Crystal record: YSc4InN6 (C2)

The starting structure is that of ScN (Fm-3m), with 1/6 of the Sc replaced by In and 1/6 of the Sc replaced by Y in one ordered arrangement.

How was it computed?
The DFT code relaxed the cell in PBE, with the DFT code's soft PAW datasets, plane waves to 420 eV, Gaussian smearing of 0.02 eV. That geometry also served for the hybrid HSE06. A copy was also relaxed with the machine-learned potential SevenNet-l3i5.

Computing times, on virtual CPUs of a shared Intel Xeon (Granite Rapids) server
Method | k-points | One run
PBE | 5×5×5 | 1.9 min on 1 CPU
r2SCAN | 5×5×5 | 64 s on 1 CPU
HSE06 | 3×3×3 | 5.4 min on 1 CPU
SevenNet-l3i5 | n/a | under 1 s on 1 CPU
One run is the wall time to compute the 12-atom cell from scratch, at fixed geometry with those k-points, plus any analysis of its bands, orbitals and charges, which differs between methods.

The HSE06 k-mesh misses a band edge, which was reached by a step of 0.53 eV along the PBE bands.

Where are the atoms?
The crystal is monoclinic (C2). Its primitive cell in fractional coordinates:
a, b, c = 5.649, 5.649, 5.663 Å; α, β, γ = 99.6°, 99.6°, 119.96°
N 0.5985 0.9303 0.7594
N 0.2422 0.2559 0.76
N 0.4235 0.0811 0.2351
N 0.9189 0.5765 0.7649
N 0.0697 0.4015 0.2406
N 0.7441 0.7578 0.24
Sc 0.9991 0.0009 0
Sc 0.67 0.33 0
Sc 0.8348 0.1652 0.5
Sc 0.3323 0.6677 0
Y 0.5005 0.4995 0.5
In 0.1663 0.8337 0.5

What does the calculation predict?
Property | Method and value
Band gap (eV) | PBE gives 0.76, HSE06 gives 1.83
Formation energy (eV/atom) | PBE gives −1.449, SevenNet-l3i5 gives −1.512
Volume per atom (Å³) | PBE gives 12.30, SevenNet-l3i5 gives 12.38
Bulk modulus (GPa) | PBE gives 182, SevenNet-l3i5 gives 180
Harmonic-mean electron mass (m_e) | PBE gives 0.340
Harmonic-mean hole mass (m_e) | PBE gives 0.46

In PBE the gap is indirect; the valence edge is mainly N p; the conduction edge is mainly Sc d.

What is known of its stability?
At 0 K, PBE finds no imaginary vibration at the zone centre.